Crystal record: Ba3In2As2P2 (Cm)

Ba3In2As2P2 was derived from Ba3In2As4 (C2/m) by replacing 50% of the As by P in an ordered pattern.

How was it computed?
We optimised the atoms and lattice with plane-wave r2SCAN in VASP, keeping the symmetry. For comparison we relaxed it with the hybrid HSE06 (VASP), PBEsol (VASP) and the machine-learned potential SevenNet-0.

Computing times, on virtual CPUs of a shared AMD EPYC server
Method | k-points | One run
r2SCAN (VASP) | 7×7×7 | not given
r2SCAN (GPAW) | 7×7×7 | 18 min on 8 CPUs
PBEsol (VASP) | 7×7×7 | not given
HSE06 (VASP) | 3×3×3 | not given
SevenNet-0 | n/a | under 1 s on 1 CPU
One run is the wall time to compute the 9-atom cell from scratch, at fixed geometry with those k-points, plus any analysis of its bands, orbitals and charges, which differs between methods. Semilocal runs correct the energies, forces and stresses of HSE06 (VASP) for a coarse k-mesh, and a single run's time leaves them out.

The formation energy's elemental references include orthorhombic P. The HSE06 k-mesh is coarse, which can put its gap about 0.1 eV off.

What does the calculation predict?
Property | r2SCAN | HSE06 | PBEsol | SevenNet-0
Band gap (eV) | 0.37 | 0.76 | 0.00 | n/a
Formation energy (eV/atom) | −1.007 | −0.936 | −0.812 | −0.834
Volume per atom (Å³) | 31.02 | 30.96 | 29.44 | 31.53
Bulk modulus (GPa) | n/a | n/a | n/a | 29
Harmonic-mean electron mass (m_e) | 0.338 | n/a | n/a | n/a
Harmonic-mean hole mass (m_e) | 0.41 | n/a | n/a | n/a

In r2SCAN the gap is indirect; the valence edge is mainly As p and P p.

What is known of its stability?
At 0 K, SevenNet-0 finds no imaginary vibration in a supercell of 18 atoms.

Where are the atoms?
The crystal is monoclinic (Cm). Its primitive cell in extended XYZ format, in Å:
9
Lattice="0 -4.4321 0 -7.4706 2.2161 -0.0022 -1.7279 2.2161 -8.4315" pbc="T T T"
As -2.549 -2.216 -5.014
As -6.983 2.216 -7.661
P -6.753 2.216 -3.378
P -2.192 -2.216 -0.818
In -0.777 -2.216 -2.882
In -8.383 2.216 -5.486
Ba -0.036 0 -0.007
Ba -5.1 0 -6.308
Ba -4.02 0 -2.181